Relaxed structures: NbWMo

Films of NbWMo with (010) faces were cut to different thicknesses. Each has the bulk's composition, and bare surfaces. Indices refer to the conventional cell of the ordered crystal (Fmm2). The in-plane lattice was held at the bulk's, and all atoms relaxed.

The (010) surface of NbWMo (Fmm2), 4.5 Å film, relaxed in PBEsol (VASP):
6
Lattice="6.9242 -0.0003 0 -0.7276 3.0901 0 0 0 15.2564" pbc="T T F"
Nb 2.181 0.514 6.468
Mo -0.34 1.551 6.646
W 3.992 2.571 6.639
Mo 0.024 0.006 8.611
W 4.356 1.026 8.617
Nb 1.817 2.059 8.788

The (010) surface of NbWMo (Fmm2), 6.8 Å film, relaxed in PBEsol (VASP):
9
Lattice="6.9242 -0.0003 0 -0.7276 3.0901 0 0 0 17.5127" pbc="T T F"
Nb 2.189 0.515 6.457
Mo 6.516 1.534 6.598
W 4.054 2.585 6.599
W 4.386 1.033 8.756
Nb 1.813 2.058 8.756
Mo 6.192 3.089 8.756
Mo 6.516 1.534 10.914
W 4.054 2.585 10.914
Nb 2.189 0.515 11.056

The (010) surface of NbWMo (Fmm2), 9.0 Å film, relaxed in PBEsol (VASP):
12
Lattice="6.9242 -0.0003 0 -0.7276 3.0901 0 0 0 19.7691" pbc="T T F"
Nb 2.194 0.517 6.482
Mo 6.514 1.534 6.612
W 4.054 2.585 6.612
Nb 1.814 2.058 8.746
W 4.397 1.035 8.758
Mo 6.177 3.085 8.756
Nb 2.178 0.513 11.023
Mo 6.541 1.54 11.013
W 4.033 2.58 11.011
W 4.418 1.04 13.157
Mo 6.15 3.079 13.157
Nb 1.831 2.062 13.287

The (010) surface of NbWMo (Fmm2), 11.3 Å film, relaxed in PBEsol (VASP):
15
Lattice="6.9242 -0.0003 0 -0.7276 3.0901 0 0 0 22.0255" pbc="T T F"
Nb 2.195 0.517 6.484
Mo 6.509 1.533 6.614
W 4.06 2.587 6.619
W 4.397 1.035 8.762
Nb 1.815 2.058 8.751
Mo 6.178 3.085 8.755
Nb 2.177 0.513 11.013
Mo 6.521 1.536 11.013
W 4.051 2.585 11.013
W 4.397 1.035 13.264
Nb 1.815 2.058 13.275
Mo 6.178 3.085 13.27
Mo 6.509 1.533 15.411
W 4.06 2.587 15.407
Nb 2.195 0.517 15.542
